Computed properties of LiIrSSe (R3m)

LiIrSSe was modelled from HIrSSe (Cm) by replacing H by Li.

Structure relaxed by HSE06 in the program VASP. Relaxed separately: r2SCAN (VASP) and the machine-learned potential MACE-MPA-0.

Computing times, on virtual CPUs of a shared Intel Xeon server
Method | k-points | One run
HSE06 (VASP) | 6×6×6 | 6.1 min on 16 CPUs
r2SCAN (VASP) | 8×8×8 | 2.6 min on 1 CPU
MS-PBEl (VASP) | 8×8×8 | 1.9 min on 1 CPU
PBE0 (VASP) | 4×4×4 | 2.1 min on 6 CPUs
MACE-MPA-0 | n/a | under 1 s on 1 CPU
One run is the wall time to compute the 4-atom cell from scratch, at fixed geometry with those k-points, plus any analysis of its bands, orbitals and charges, which differs between methods. Semilocal runs correct the energies, forces and stresses of HSE06 (VASP) and PBE0 (VASP) for a coarse k-mesh, and a single run's time leaves them out.

A machine-learned potential finds that this structure, once disturbed, distorts and gains at least 140 meV per atom. Spin-orbit coupling is left out of the properties listed below, though the crystal holds Ir. The formation energy's elemental references include the S8 molecule.

Trigonal, R3m (No. 160, hexagonal axes), with a = 3.702 Å, c = 21.136 Å
Li 3a (0, 0, 0.4850)
S 3a (0, 0, 0.3781)
Se 3a (0, 0, 0.5993)
Ir 3a (0, 0, 0.9916)

Ir has 3 S at 2.41 and 3 Se at 2.47 Å.

At 0 K, PBEsol in the program Quantum ESPRESSO finds it unstable, with imaginary vibration at the zone centre (down to 126i cm⁻¹).

Band gap (eV): HSE06 gives 1.76, r2SCAN gives 0.99
Formation energy (eV/atom): HSE06 gives −0.696, r2SCAN gives −0.629, MACE-MPA-0 gives −0.492
Volume per atom (Å³): HSE06 gives 20.91, r2SCAN gives 21.13, MACE-MPA-0 gives 21.77
Harmonic-mean electron mass (m_e): r2SCAN gives 0.316
Harmonic-mean hole mass (m_e): r2SCAN gives 1.05
Highest TO phonon at Γ (cm⁻¹): MACE-MPA-0 gives 525

In HSE06 the gap is indirect; the valence edge is mainly Ir d. PBE0 typically makes a semiconductor's gap 0.5 eV too wide. The hybrid PBE0 in the program VASP disagrees on the band gap, giving 2.51 eV.